Monoclinic InSc2BN4 from first principles

This crystal was modelled from InGa2BN4 (Cm; itself made from GaN by substitution) by replacing Ga by Sc.

Structure relaxed by PBE in the program VASP. Also run on that structure: r2SCAN (VASP). Relaxed separately: the machine-learned potential SevenNet-0.

Computing times, on virtual CPUs of a shared server
Method | k-points | One run
PBE (VASP) | 9×6×9 | 4.5 min on 2 CPUs
r2SCAN (VASP) | 9×6×9 | 8.7 min on 4 CPUs
SevenNet-0 | n/a | under 1 s on 1 CPU
One run is the wall time to compute the 8-atom cell from scratch, at fixed geometry with those k-points, plus any analysis of its bands, orbitals and charges, which differs between methods.

Band gap (eV): PBE gives 0.78, r2SCAN gives 1.07
Formation energy (eV/atom): PBE gives −0.775, SevenNet-0 gives −0.869
Volume per atom (Å³): PBE gives 14.39, SevenNet-0 gives 14.45
Bulk modulus (GPa): SevenNet-0 gives 72
Harmonic-mean electron mass (m_e): PBE gives 0.302
Harmonic-mean hole mass (m_e): PBE gives 0.96

In PBE the gap is direct; the valence edge is mainly N p; the conduction edge is mainly N s and In s.

At 0 K, SevenNet-0 finds no imaginary vibration in a supercell of 64 atoms.

data_InSc2BN4
_symmetry_space_group_name_H-M 'Cm'
_symmetry_Int_Tables_number 8
_cell_length_a 11.67
_cell_length_b 3.602
_cell_length_c 6.326
_cell_angle_alpha 90
_cell_angle_beta 120.05
_cell_angle_gamma 90
loop_
_atom_site_label
_atom_site_fract_x
_atom_site_fract_y
_atom_site_fract_z
B1 0.2941 0 0.7484
N1 0.9534 0 0.2767
N2 0.1926 0 0.7981
N3 0.4184 0 0.778
N4 0.7167 0 0.3447
Sc1 0.5209 0 0.2019
Sc2 0.9151 0 0.5682
In1 0.7388 0 0.0339

Sc has 4 N at 1.99 to 2.33 Å; In has 4 N at 2.11 to 2.23 Å.